Relaxed structures: MoSiC2

One point defect at a time was put into MoSiC2: C vacancy (4-fold site); Si vacancy; O interstitial. The perfect cell has 28 atoms. Its lattice was held, and the atoms relaxed.

A neutral C vacancy (4-fold site) in MoSiC2 (R3m), 28-atom cell, relaxed in PBE (VASP):
{"group": "R3", "cell": {"a": 8.236, "c": 16.77}, "sites": [["C", "3a", 0, 0, 0.1497], ["C", "9b", 0.0469, 0.2362, 0.8176], ["C", "9b", 0.0541, 0.264, 0.299], ["C", "9b", 0.1355, 0.714, 0.149], ["C", "9b", 0.1405, 0.7158, 0.6369], ["Mo", "3a", 0, 0, 0.0187], ["Mo", "9b", 0.0504, 0.2129, 0.6924], ["Mo", "9b", 0.1605, 0.7075, 0.0225], ["Si", "3a", 0, 0, 0.4823], ["Si", "9b", 0.0465, 0.2388, 0.1846], ["Si", "9b", 0.1436, 0.714, 0.52]]}

A neutral Si vacancy in MoSiC2 (R3m), 28-atom cell, relaxed in PBE (VASP):
{"group": "R3", "cell": {"a": 8.236, "c": 16.77}, "sites": [["C", "3a", 0, 0, 0.155], ["C", "3a", 0, 0, 0.6527], ["C", "9b", 0.0425, 0.2368, 0.817], ["C", "9b", 0.0695, 0.4755, 0.9667], ["C", "9b", 0.1164, 0.7198, 0.137], ["C", "9b", 0.1394, 0.7056, 0.6308], ["Mo", "3a", 0, 0, 0.0253], ["Mo", "9b", 0.0627, 0.2509, 0.6891], ["Mo", "9b", 0.1639, 0.7252, 0.0253], ["Si", "9b", 0.0474, 0.2399, 0.1844], ["Si", "9b", 0.142, 0.7105, 0.5168]]}

A neutral O interstitial in MoSiC2 (R3m), 28-atom cell, relaxed in PBE (VASP):
29
Lattice="-1.5565 4.4933 -5.5899 -3.1131 -3.5947 -5.5899 -4.6696 0.8987 5.5899" pbc="T T T"
Mo -4.726 0.882 -9.052
Si -3.173 -0.081 -6.328
Si -6.295 0.039 -6.303
Si -4.669 2.626 -6.293
C -4.768 -0.847 -5.753
C -3.195 1.641 -5.709
C -6.274 1.809 -5.71
C -3.143 -3.109 -5.62
Mo -4.546 -0.914 -3.637
Mo -6.196 1.779 -3.561
Mo -3.241 1.817 -3.588
C -7.751 0.861 -2.683
C -1.665 1.009 -2.651
C -3.243 3.654 -2.654
C -2.992 -1.793 -2.618
C -6.078 -1.722 -2.623
C -4.689 0.803 -2.61
C -6.305 3.501 -2.558
Si -6.247 3.143 -0.755
Si -6.155 -1.667 -0.715
Si -4.607 0.821 -0.667
Si -1.678 1.003 -0.735
C -3.068 -0.087 -0.111
C -6.221 0.072 -0.135
C -4.608 2.575 -0.124
O -6.222 4.511 0.256
Mo -6.127 0.122 1.969
Mo -3.3 0.077 2.005
Mo -4.625 2.546 2.009
